Relaxed structures: Ti8Sn

One point defect at a time was put into Ti8Sn: Sn-on-Ti antisite (next to 2 Sn and 10 Ti); Ti vacancy (next to 1 Sn and 11 Ti); C interstitial. The perfect cell has 27 atoms. Its lattice was held, and the atoms relaxed.

A neutral Sn-on-Ti antisite (next to 2 Sn and 10 Ti) in Ti8Sn (I4/mmm), 27-atom cell, relaxed in r2SCAN:
{"group": "Fmm2", "cell": {"a": 11.896, "b": 12.66, "c": 12.66}, "sites": [["Sn", "4a", 0, 0, 0.6833], ["Sn", "4a", 0, 0, 0.9943], ["Sn", "8d", 0.1684, 0, 0.4981], ["Ti", "4a", 0, 0, 0.3283], ["Ti", "8c", 0, 0.1642, 0.1652], ["Ti", "8c", 0, 0.17, 0.4996], ["Ti", "8c", 0, 0.1792, 0.8346], ["Ti", "8d", 0.1629, 0, 0.1703], ["Ti", "8d", 0.1746, 0, 0.8325], ["Ti", "16e", 0.1669, 0.1712, 0.6689], ["Ti", "16e", 0.1676, 0.1709, 0.9999], ["Ti", "16e", 0.1678, 0.1653, 0.3295]]}

A neutral Sn-on-Ti antisite (next to 2 Sn and 10 Ti) in Ti8Sn (I4/mmm), 27-atom cell, relaxed in PBEsol:
{"group": "Fmm2", "cell": {"a": 11.714, "b": 12.546, "c": 12.546}, "sites": [["Sn", "4a", 0, 0, 0.6825], ["Sn", "4a", 0, 0, 0.9942], ["Sn", "8d", 0.168, 0, 0.4986], ["Ti", "4a", 0, 0, 0.3289], ["Ti", "8c", 0, 0.1644, 0.1647], ["Ti", "8c", 0, 0.1705, 0.4995], ["Ti", "8c", 0, 0.1773, 0.8344], ["Ti", "8d", 0.1628, 0, 0.1703], ["Ti", "8d", 0.1755, 0, 0.8323], ["Ti", "16e", 0.1667, 0.1662, 0.3301], ["Ti", "16e", 0.1673, 0.1706, 0.6688], ["Ti", "16e", 0.1677, 0.1708, 0.9999]]}

A neutral Ti vacancy (next to 1 Sn and 11 Ti) in Ti8Sn (I4/mmm), 27-atom cell, relaxed in r2SCAN:
{"group": "Imm2", "cell": {"a": 8.952, "b": 11.896, "c": 8.952}, "sites": [["Sn", "2a", 0, 0, 0.0029], ["Sn", "4d", 0, 0.3314, 0.9982], ["Ti", "2a", 0, 0, 0.3401], ["Ti", "4c", 0.1595, 0.5, 0.1705], ["Ti", "4c", 0.1615, 0.5, 0.4974], ["Ti", "4c", 0.1701, 0.5, 0.8292], ["Ti", "4d", 0, 0.3312, 0.3367], ["Ti", "4d", 0, 0.3351, 0.6607], ["Ti", "8e", 0.1659, 0.1681, 0.5], ["Ti", "8e", 0.1699, 0.1675, 0.1719], ["Ti", "8e", 0.1709, 0.166, 0.8303]]}

A neutral Ti vacancy (next to 1 Sn and 11 Ti) in Ti8Sn (I4/mmm), 27-atom cell, relaxed in PBEsol:
{"group": "Imm2", "cell": {"a": 8.871, "b": 11.714, "c": 8.871}, "sites": [["Sn", "2a", 0, 0, 0.0017], ["Sn", "4d", 0, 0.3312, 0.9978], ["Ti", "2a", 0, 0, 0.3386], ["Ti", "4c", 0.1601, 0.5, 0.1707], ["Ti", "4c", 0.1624, 0.5, 0.4968], ["Ti", "4c", 0.1707, 0.5, 0.8295], ["Ti", "4d", 0, 0.3302, 0.3367], ["Ti", "4d", 0, 0.3358, 0.6614], ["Ti", "8e", 0.1656, 0.1676, 0.502], ["Ti", "8e", 0.1697, 0.1672, 0.1716], ["Ti", "8e", 0.1705, 0.165, 0.8291]]}

A neutral C interstitial in Ti8Sn (I4/mmm), 27-atom cell, relaxed in r2SCAN:
{"group": "Imm2", "cell": {"a": 8.952, "b": 11.896, "c": 8.952}, "sites": [["C", "2a", 0, 0, 0.3291], ["Sn", "2b", 0, 0.5, 0.9972], ["Sn", "4d", 0, 0.1663, 0.0024], ["Ti", "2b", 0, 0.5, 0.3371], ["Ti", "2b", 0, 0.5, 0.6613], ["Ti", "4c", 0.1647, 0, 0.4985], ["Ti", "4c", 0.1704, 0, 0.8301], ["Ti", "4c", 0.1717, 0, 0.1687], ["Ti", "4d", 0, 0.1669, 0.6697], ["Ti", "4d", 0, 0.1742, 0.3362], ["Ti", "8e", 0.1618, 0.333, 0.5035], ["Ti", "8e", 0.1643, 0.3288, 0.8279], ["Ti", "8e", 0.1733, 0.3348, 0.1702]]}

A neutral C interstitial in Ti8Sn (I4/mmm), 27-atom cell, relaxed in PBEsol:
{"group": "Imm2", "cell": {"a": 8.871, "b": 11.714, "c": 8.871}, "sites": [["C", "2a", 0, 0, 0.3301], ["Sn", "2b", 0, 0.5, 0.9973], ["Sn", "4d", 0, 0.1662, 0.0033], ["Ti", "2b", 0, 0.5, 0.3361], ["Ti", "2b", 0, 0.5, 0.6617], ["Ti", "4c", 0.166, 0, 0.4982], ["Ti", "4c", 0.1702, 0, 0.8306], ["Ti", "4c", 0.1716, 0, 0.1686], ["Ti", "4d", 0, 0.1665, 0.6701], ["Ti", "4d", 0, 0.1756, 0.3356], ["Ti", "8e", 0.1622, 0.3336, 0.5028], ["Ti", "8e", 0.1643, 0.3289, 0.8281], ["Ti", "8e", 0.1736, 0.3349, 0.1701]]}
